Relaxed structures: SnSi4Ge5

A uniaxial stress strained SnSi4Ge5 along [0001]. Positive strain is tensile. Indices refer to the conventional cell of the ordered crystal (R3m). On the cubic axes of the simpler crystal in which Si and Sn aren't told apart, [0001] is of the type <111>. The atoms and the rest of the lattice relaxed, so that the only stress is the imposed one.

SnSi4Ge5 (R3m), -1.6% uniaxial strain along [0001], relaxed in PBEsol (VASP):
{"group": "R3m", "cell": {"a": 4.004, "c": 48.314}, "sites": [["Ge", "3a", 0, 0, 0.1456], ["Ge", "3a", 0, 0, 0.3499], ["Ge", "3a", 0, 0, 0.5544], ["Ge", "3a", 0, 0, 0.7478], ["Ge", "3a", 0, 0, 0.9519], ["Si", "3a", 0, 0, 0.0012], ["Si", "3a", 0, 0, 0.3992], ["Si", "3a", 0, 0, 0.6033], ["Si", "3a", 0, 0, 0.7971], ["Sn", "3a", 0, 0, 0.1996]]}

SnSi4Ge5 (R3m), -0.8% uniaxial strain along [0001], relaxed in PBEsol (VASP):
{"group": "R3m", "cell": {"a": 3.997, "c": 48.707}, "sites": [["Ge", "3a", 0, 0, 0.048], ["Ge", "3a", 0, 0, 0.2521], ["Ge", "3a", 0, 0, 0.4455], ["Ge", "3a", 0, 0, 0.65], ["Ge", "3a", 0, 0, 0.8543], ["Si", "3a", 0, 0, 0.203], ["Si", "3a", 0, 0, 0.3968], ["Si", "3a", 0, 0, 0.6009], ["Si", "3a", 0, 0, 0.9989], ["Sn", "3a", 0, 0, 0.8005]]}

SnSi4Ge5 (R3m), +0.8% uniaxial strain along [0001], relaxed in PBEsol (VASP):
{"group": "R3m", "cell": {"a": 3.984, "c": 49.492}, "sites": [["Ge", "3a", 0, 0, 0.0478], ["Ge", "3a", 0, 0, 0.252], ["Ge", "3a", 0, 0, 0.4452], ["Ge", "3a", 0, 0, 0.6499], ["Ge", "3a", 0, 0, 0.8541], ["Si", "3a", 0, 0, 0.2032], ["Si", "3a", 0, 0, 0.397], ["Si", "3a", 0, 0, 0.6011], ["Si", "3a", 0, 0, 0.9991], ["Sn", "3a", 0, 0, 0.8006]]}

SnSi4Ge5 (R3m), +1.6% uniaxial strain along [0001], relaxed in PBEsol (VASP):
{"group": "R3m", "cell": {"a": 3.978, "c": 49.885}, "sites": [["Ge", "3a", 0, 0, 0.0477], ["Ge", "3a", 0, 0, 0.2519], ["Ge", "3a", 0, 0, 0.4451], ["Ge", "3a", 0, 0, 0.6498], ["Ge", "3a", 0, 0, 0.8541], ["Si", "3a", 0, 0, 0.2033], ["Si", "3a", 0, 0, 0.3971], ["Si", "3a", 0, 0, 0.6012], ["Si", "3a", 0, 0, 0.9991], ["Sn", "3a", 0, 0, 0.8007]]}

SnSi4Ge5 (R3m), +1.6% uniaxial strain along [0001], other dimensions held, relaxed in PBEsol (VASP):
{"group": "R3m", "cell": {"a": 3.99, "c": 49.885}, "sites": [["Ge", "3a", 0, 0, 0.1459], ["Ge", "3a", 0, 0, 0.3502], ["Ge", "3a", 0, 0, 0.5548], ["Ge", "3a", 0, 0, 0.7481], ["Ge", "3a", 0, 0, 0.9522], ["Si", "3a", 0, 0, 0.0009], ["Si", "3a", 0, 0, 0.3988], ["Si", "3a", 0, 0, 0.6029], ["Si", "3a", 0, 0, 0.7967], ["Sn", "3a", 0, 0, 0.1994]]}
